Relaxed structures: NaLiTa2O6

In NaLiTa2O6, one Li atom in 4 was replaced by Mg or Cd. All runs used one cell of 40 atoms, in which the atoms and the lattice relaxed.

Mg substituting for Li in NaLiTa2O6 (R3), 1 in 4, spin-polarized, relaxed in PBEsol (VASP):
{"group": "R3", "cell": {"a": 10.694, "c": 13.761}, "sites": [["Li", "9b", 0.1678, 0.3387, 0.113], ["Mg", "3a", 0, 0, 0.7829], ["Na", "3a", 0, 0, 0.2578], ["Na", "9b", 0.0007, 0.4996, 0.2536], ["O", "9b", 0.0002, 0.8111, 0.739], ["O", "9b", 0.0014, 0.3019, 0.7386], ["O", "9b", 0.0027, 0.2134, 0.2369], ["O", "9b", 0.0037, 0.7123, 0.2365], ["O", "9b", 0.0311, 0.8645, 0.4049], ["O", "9b", 0.0405, 0.1591, 0.8997], ["O", "9b", 0.1686, 0.1372, 0.0712], ["O", "9b", 0.1707, 0.0469, 0.5689], ["Ta", "3a", 0, 0, 0.4917], ["Ta", "3a", 0, 0, 0.9964], ["Ta", "9b", 0.0003, 0.4996, 0.9945], ["Ta", "9b", 0.1676, 0.8318, 0.8252]]}

Cd substituting for Li in NaLiTa2O6 (R3), 1 in 4, relaxed in PBEsol (VASP):
{"group": "R3", "cell": {"a": 10.8, "c": 13.704}, "sites": [["Cd", "3a", 0, 0, 0.7516], ["Li", "9b", 0.0004, 0.505, 0.7786], ["Na", "3a", 0, 0, 0.2524], ["Na", "9b", 0.1657, 0.8308, 0.584], ["O", "9b", 0.002, 0.796, 0.7384], ["O", "9b", 0.0033, 0.2122, 0.2382], ["O", "9b", 0.0053, 0.7179, 0.2359], ["O", "9b", 0.0316, 0.8666, 0.4084], ["O", "9b", 0.0349, 0.3672, 0.4079], ["O", "9b", 0.0467, 0.165, 0.9029], ["O", "9b", 0.1669, 0.1311, 0.0717], ["O", "9b", 0.1685, 0.0464, 0.5751], ["Ta", "3a", 0, 0, 0.495], ["Ta", "3a", 0, 0, 0.9919], ["Ta", "9b", 0.0056, 0.5018, 0.9949], ["Ta", "9b", 0.1683, 0.3384, 0.8252]]}
